Relaxed structures: CsZn4P3

A uniaxial stress strained CsZn4P3 along [001]. Positive strain is tensile. The atoms and the rest of the lattice relaxed, so that the only stress is the imposed one.

CsZn4P3 (P4/mmm), relaxed in r2SCAN (VASP):
{"group": "P4/mmm", "cell": {"a": 4.058, "c": 10.425}, "sites": [["Cs", "1b", 0, 0, 0.5], ["P", "1a", 0, 0, 0], ["P", "2h", 0.5, 0.5, 0.2724], ["Zn", "4i", 0, 0.5, 0.1507]]}

CsZn4P3 (P4/mmm), relaxed in PBEsol (VASP):
{"group": "P4/mmm", "cell": {"a": 4.024, "c": 10.222}, "sites": [["Cs", "1b", 0, 0, 0.5], ["P", "1a", 0, 0, 0], ["P", "2h", 0.5, 0.5, 0.2786], ["Zn", "4i", 0, 0.5, 0.1526]]}

CsZn4P3 (P4/mmm), relaxed in WC (GPAW):
{"group": "P4/mmm", "cell": {"a": 4.026, "c": 10.215}, "sites": [["Cs", "1b", 0, 0, 0.5], ["P", "1a", 0, 0, 0], ["P", "2h", 0.5, 0.5, 0.2787], ["Zn", "4i", 0, 0.5, 0.1526]]}

CsZn4P3 (P4/mmm), relaxed in PBEsol+D3(BJ) (SIESTA):
{"group": "P4/mmm", "cell": {"a": 3.981, "c": 9.853}, "sites": [["Cs", "1b", 0, 0, 0.5], ["P", "1a", 0, 0, 0], ["P", "2h", 0.5, 0.5, 0.29], ["Zn", "4i", 0, 0.5, 0.1566]]}

CsZn4P3 (P4/mmm), -1.2% uniaxial strain along [001], relaxed in r2SCAN (VASP):
{"group": "P4/mmm", "cell": {"a": 4.066, "c": 10.3}, "sites": [["Cs", "1b", 0, 0, 0.5], ["P", "1a", 0, 0, 0], ["P", "2h", 0.5, 0.5, 0.2738], ["Zn", "4i", 0, 0.5, 0.1513]]}

CsZn4P3 (P4/mmm), -1.2% uniaxial strain along [001], relaxed in PBEsol (VASP):
{"group": "P4/mmm", "cell": {"a": 4.037, "c": 10.099}, "sites": [["Cs", "1b", 0, 0, 0.5], ["P", "1a", 0, 0, 0], ["P", "2h", 0.5, 0.5, 0.2794], ["Zn", "4i", 0, 0.5, 0.1527]]}

CsZn4P3 (P4/mmm), -1.2% uniaxial strain along [001], relaxed in PBEsol+D3(BJ) (SIESTA):
{"group": "P4/mmm", "cell": {"a": 3.995, "c": 9.734}, "sites": [["Cs", "1b", 0, 0, 0.5], ["P", "1a", 0, 0, 0], ["P", "2h", 0.5, 0.5, 0.2908], ["Zn", "4i", 0, 0.5, 0.1568]]}

CsZn4P3 (P4/mmm), +1.2% uniaxial strain along [001], relaxed in r2SCAN (VASP):
{"group": "P4/mmm", "cell": {"a": 4.05, "c": 10.55}, "sites": [["Cs", "1b", 0, 0, 0.5], ["P", "1a", 0, 0, 0], ["P", "2h", 0.5, 0.5, 0.271], ["Zn", "4i", 0, 0.5, 0.15]]}

CsZn4P3 (P4/mmm), +1.2% uniaxial strain along [001], relaxed in PBEsol (VASP):
{"group": "P4/mmm", "cell": {"a": 4.015, "c": 10.344}, "sites": [["Cs", "1b", 0, 0, 0.5], ["P", "1a", 0, 0, 0], ["P", "2h", 0.5, 0.5, 0.2771], ["Zn", "4i", 0, 0.5, 0.1519]]}

CsZn4P3 (P4/mmm), +1.2% uniaxial strain along [001], relaxed in PBEsol+D3(BJ) (SIESTA):
{"group": "P4/mmm", "cell": {"a": 3.97, "c": 9.971}, "sites": [["Cs", "1b", 0, 0, 0.5], ["P", "1a", 0, 0, 0], ["P", "2h", 0.5, 0.5, 0.2882], ["Zn", "4i", 0, 0.5, 0.1556]]}

CsZn4P3 (P4/mmm), +2.4% uniaxial strain along [001], relaxed in r2SCAN (VASP):
{"group": "P4/mmm", "cell": {"a": 4.043, "c": 10.675}, "sites": [["Cs", "1b", 0, 0, 0.5], ["P", "1a", 0, 0, 0], ["P", "2h", 0.5, 0.5, 0.2693], ["Zn", "4i", 0, 0.5, 0.1491]]}

CsZn4P3 (P4/mmm), +2.4% uniaxial strain along [001], relaxed in PBEsol (VASP):
{"group": "P4/mmm", "cell": {"a": 4.008, "c": 10.467}, "sites": [["Cs", "1b", 0, 0, 0.5], ["P", "1a", 0, 0, 0], ["P", "2h", 0.5, 0.5, 0.2754], ["Zn", "4i", 0, 0.5, 0.1511]]}

CsZn4P3 (P4/mmm), +2.4% uniaxial strain along [001], relaxed in WC (GPAW):
{"group": "P4/mmm", "cell": {"a": 4.01, "c": 10.46}, "sites": [["Cs", "1b", 0, 0, 0.5], ["P", "1a", 0, 0, 0], ["P", "2h", 0.5, 0.5, 0.2755], ["Zn", "4i", 0, 0.5, 0.1511]]}

CsZn4P3 (P4/mmm), +2.4% uniaxial strain along [001], relaxed in PBEsol+D3(BJ) (SIESTA):
{"group": "P4/mmm", "cell": {"a": 3.959, "c": 10.089}, "sites": [["Cs", "1b", 0, 0, 0.5], ["P", "1a", 0, 0, 0], ["P", "2h", 0.5, 0.5, 0.2869], ["Zn", "4i", 0, 0.5, 0.155]]}

CsZn4P3 (P4/mmm), +2.4% uniaxial strain along [001], other dimensions held, relaxed in r2SCAN (VASP):
{"group": "P4/mmm", "cell": {"a": 4.058, "c": 10.675}, "sites": [["Cs", "1b", 0, 0, 0.5], ["P", "1a", 0, 0, 0], ["P", "2h", 0.5, 0.5, 0.2686], ["Zn", "4i", 0, 0.5, 0.1489]]}

CsZn4P3 (P4/mmm), +2.4% uniaxial strain along [001], other dimensions held, relaxed in PBEsol (VASP):
{"group": "P4/mmm", "cell": {"a": 4.024, "c": 10.467}, "sites": [["Cs", "1b", 0, 0, 0.5], ["P", "1a", 0, 0, 0], ["P", "2h", 0.5, 0.5, 0.2746], ["Zn", "4i", 0, 0.5, 0.1508]]}

CsZn4P3 (P4/mmm), +2.4% uniaxial strain along [001], other dimensions held, relaxed in PBEsol+D3(BJ) (SIESTA):
{"group": "P4/mmm", "cell": {"a": 3.981, "c": 10.089}, "sites": [["Cs", "1b", 0, 0, 0.5], ["P", "1a", 0, 0, 0], ["P", "2h", 0.5, 0.5, 0.2857], ["Zn", "4i", 0, 0.5, 0.1546]]}
